Relaxed structures: MgP2TiS6

Sheets with different numbers of (001) layers were taken from layered MgP2TiS6, stacked as in the bulk. Indices refer to the conventional cell of the ordered crystal (C2). Each sheet stands free in vacuum, and its atoms and in-plane lattice relaxed.

A sheet of MgP2TiS6 (C2), 1 layer, spin-polarized, not the ground state, relaxed in PBE+D3(BJ):
10
Lattice="6.0134 -0.0008 0 -3.006 5.2081 0 0 0 16.1691" pbc="T T F"
S 0.981 1.742 6.492
S -1.988 3.487 6.492
S 1.008 5.186 6.492
P 0 0 6.985
Mg 3.007 1.735 8.085
Ti 0 3.472 8.085
P 0 0 9.184
S -0.981 1.742 9.677
S 1.989 3.487 9.677
S -1.007 5.187 9.677

A sheet of MgP2TiS6 (C2), 2 layers, spin-polarized, not the ground state, relaxed in PBE+D3(BJ):
20
Lattice="6.0073 -0.0006 0 -3.0027 5.2025 0 0 0 22.4383" pbc="T T F"
S 0.977 1.735 6.479
S -1.977 3.482 6.481
S 1.014 5.168 6.48
P -2.999 5.196 6.986
Mg 3.005 1.727 8.061
Ti 0.006 3.463 8.086
P -2.997 5.192 9.187
S -0.984 1.742 9.65
S 1.988 3.464 9.658
S -0.989 5.178 9.657
S 0.019 0.003 12.788
S 2.998 1.715 12.781
S -0.01 3.482 12.781
P -1.003 1.737 13.252
Ti 2.005 -0.001 14.353
Mg 2.002 3.464 14.378
P -1 1.733 15.452
S 3.986 0.019 15.958
S 0.995 1.704 15.959
S -1.973 3.475 15.957
